Relaxed structures: Zn2GeSiN4

One point defect at a time was put into Zn2GeSiN4: Si vacancy; Si-on-Ge antisite. The perfect cell has 32 atoms. Its lattice was held, and the atoms relaxed.

A neutral Si vacancy in Zn2GeSiN4 (Pc), 32-atom cell, spin-polarized, relaxed in PBEsol (VASP):
31
Lattice="5.1096 5.342 0.0058 -5.1096 5.342 -0.0058 -5.1024 0 6.3177" pbc="T T T"
N -0.662 4.342 0.667
Zn 0.014 0.897 0.76
Ge -2.544 4.429 0.805
Ge 2.573 4.409 0.796
Zn 0.022 6.261 0.813
N -0.706 9.776 0.758
N -3.081 6.203 0.949
N 2.021 6.189 0.957
N -3.082 3.41 2.273
Zn -5.097 3.538 2.311
N -3.094 8.741 2.267
Si -2.552 1.739 2.365
Zn 0.012 3.536 2.41
Si -2.562 7.078 2.376
N -0.797 1.672 2.459
N -0.805 7.033 2.467
N -3.246 1.027 3.796
N -3.255 6.343 3.8
N -0.618 4.582 3.924
Ge -5.106 6.259 3.944
Zn -2.579 9.799 3.916
Zn -2.541 4.429 3.973
Ge 0.013 6.289 3.973
N -5.63 4.458 4.071
N -5.634 1.936 5.445
Si -5.116 3.606 5.53
N -5.728 7.025 5.486
Zn -2.592 7.132 5.541
Zn -7.655 7.176 5.523
N -3.361 3.678 5.62
N -3.108 9.003 5.583

A neutral Si-on-Ge antisite in Zn2GeSiN4 (Pc), 32-atom cell, relaxed in PBEsol (VASP):
32
Lattice="5.1096 5.342 0.0058 -5.1096 5.342 -0.0058 -5.1024 0 6.3177" pbc="T T T"
N -0.7 4.338 0.641
N -0.789 9.672 0.622
Zn -0.015 0.891 0.786
Ge -2.557 4.408 0.793
Si 2.556 4.406 0.793
Zn 0.026 6.237 0.787
N -3.092 6.188 0.942
N 2.068 6.1 0.966
N -3.037 8.784 2.193
N -3.091 3.388 2.265
Zn -5.129 3.544 2.348
Si -2.548 1.714 2.365
Zn 0.023 3.544 2.361
Si -2.548 7.095 2.351
N -0.796 1.676 2.467
N -0.797 7.008 2.458
N -3.241 1.009 3.809
N -3.238 6.368 3.789
Zn -2.553 4.435 3.949
Zn -2.547 9.772 3.935
Ge -5.098 6.279 3.952
Ge 0.006 6.278 3.957
N -5.614 4.493 4.105
N -0.519 4.492 4.1
N -5.619 1.945 5.434
N -5.629 7.274 5.438
Si -5.083 3.617 5.541
Zn -2.549 7.134 5.544
Zn -7.662 7.165 5.536
Si -5.125 8.953 5.534
N -3.368 9.012 5.628
N -3.33 3.725 5.695
